Relaxed structures: FeCo2Ni2

Films of FeCo2Ni2 were cut with (0001) or (10-11) faces. Each has the bulk's composition, and bare surfaces. Indices refer to the conventional cell of the ordered crystal (R-3m). The in-plane lattice was held at the bulk's, and all atoms relaxed.

FeCo2Ni2 (R-3m), spin-polarized, relaxed in r2SCAN:
{"group": "R-3m", "cell": {"a": 2.48, "c": 30.512}, "sites": [["Co", "6c", 0, 0, 0.3011], ["Fe", "3b", 0, 0, 0.5], ["Ni", "6c", 0, 0, 0.0994]]}

The (0001) surface of FeCo2Ni2 (R-3m), 10.1 Å film, spin-polarized, relaxed in r2SCAN:
5
Lattice="2.4799 0 0 -1.24 2.1477 0 0 0 21.1232" pbc="T T F"
Co 0 1.432 6.504
Ni 0 0 8.486
Fe 1.24 0.716 10.562
Ni 0 1.432 12.637
Co 0 0 14.619

The (0001) surface of FeCo2Ni2 (R-3m), 10.1 Å film, spin-polarized, relaxed in PBEsol:
5
Lattice="2.4568 0 0 -1.2284 2.1277 0 0 0 21.1232" pbc="T T F"
Co 0 1.418 6.539
Ni 0 0 8.517
Fe 1.228 0.709 10.562
Ni 0 1.418 12.606
Co 0 0 14.584

The (10-11) surface of FeCo2Ni2 (R-3m), 8.5 Å film, spin-polarized, relaxed in r2SCAN:
20
Lattice="2.4799 0 0 -1.24 10.1942 0 0 0 21.0671" pbc="T T F"
Ni 0 3.065 6.621
Co 0 9.164 7.021
Fe 1.24 5.048 7.238
Co 0 0.896 7.749
Ni 0 7.002 8.135
Ni 1.24 2.873 8.655
Co 1.24 8.978 9.041
Fe 0 4.874 9.437
Co 1.24 0.73 9.886
Ni 1.24 6.855 10.29
Ni 0 2.736 10.777
Co 0 8.86 11.181
Fe 1.24 4.717 11.631
Co 0 0.613 12.026
Ni 0 6.718 12.412
Ni 1.24 2.589 12.932
Co 1.24 8.695 13.318
Fe 0 4.543 13.83
Co 1.24 0.427 14.046
Ni 1.24 6.526 14.446
